Crystal record: Cu2MnNiF7 (Imma)

The starting structure is that of Ag2NiFeF7 (Imma), with Fe replaced by Mn, and Ag replaced by Cu.

Method
VASP relaxed the atoms and the lattice in PBE+U, with PBE PAW potentials (F, Mn_pv, Ni_pv, Cu), a 520 eV cutoff, Gaussian smearing of 0.05 eV, U = 3.9 eV on Mn d, U = 6.2 eV on Ni d and 4×4×4 k-points along the computed cell's own vectors. r2SCAN was run once at that geometry, with no U, from the same starting spins. The spins are collinear and spin–orbit coupling is left out, so no moment has an orbital part. An atom's moment is the part within a sphere round it, so the atoms' moments needn't add up to the cell's. In a test, such moments on V to Ni lay typically 0.2 to 0.4 μB from measured ordered moments. In a test, a search of spin orders like the one below ended with antiparallel spins for three in four known antiferromagnets, and with parallel ones for seven in eight ferromagnets.

Computing times, on virtual CPUs of a shared Intel Xeon server
Method | k-points | Work | Runs | Total CPU time
PBE+U (VASP) | 4×4×4 | 1 cell of 22 atoms, relaxed | 12 | 44 h
r2SCAN (VASP) | 4×4×4 | 1 cell of 22 atoms, fixed geometry | 1 | 2.9 h
A total includes any relaxation, mostly from another method's geometry, and further runs for band edges, spin states, other properties or references, whose cells and meshes can differ.

A machine-learned potential finds that the relaxed structure, once disturbed, distorts and gains about 59 meV per atom or more. In a metal, r2SCAN tends to overstate moments. The PBE+U formation energy is against the pure elements, each relaxed by the same method but with no U on Mn or Ni. It includes the fitted corrections of Wang et al. (2021) that the Materials Project uses: −0.462 eV for each F, −1.668 eV for each Mn and −2.541 eV for each Ni. In a test on known compounds, such values lay typically 0.05 eV per atom from measured enthalpies, and over 0.18 in one case of ten. It doesn't show whether the crystal is stable against other compounds.

Structure
The crystal is orthorhombic, Imma (No. 74), with a = 7.587 Å, b = 10.469 Å, c = 7.014 Å. These and the sites are of the conventional cell, and the computed one has 22 atoms.

Element | Site | Position | Spin moment in PBE+U (μB) | Spin moment in r2SCAN (μB)
F | 8h | 0, 0.5848, 0.2341 | 0.04 | 0.05
F | 16j | 0.2951, 0.1238, 0.0223 | 0.05 | 0.07
F | 4e | 0, 1/4, 0.1642 | 0.01 | 0.03
Mn | 4c | 1/4, 1/4, 1/4 | 4.51 | 4.38
Ni | 4b | 0, 0, 1/2 | 1.84 | 1.77
Cu | 4a | 0, 0, 0 | 0.39 | 0.39
Cu | 4d | 1/4, 1/4, 3/4 | 0.28 | 0.25

Results
Property | Method and value
Net spin moment of the 22-atom cell | PBE+U gives 15.05 μB, r2SCAN gives 14.80 μB
Formation energy | PBE+U gives −2.065 eV/atom
Volume | PBE+U gives 12.66 Å³ per atom

In PBE+U the state given has parallel spins, and no gap or one of under 0.1 eV. Its spins started with sizes of 5 μB on Mn, 1 μB on Ni and 1 μB on Cu. The crystal was first relaxed from a start with parallel spins, and two other patterns of signs were then tried at that geometry. The first state is the one given. The nearest other had antiparallel spins that don't cancel, with a net moment of 14.09 μB for this cell, and lay 4 meV per atom of Cu, Mn or Ni above it. So small a difference leaves the true order open. The relaxation kept the symmetry of the atoms and their starting spins. Any distortions of under 0.02 Å were then averaged out.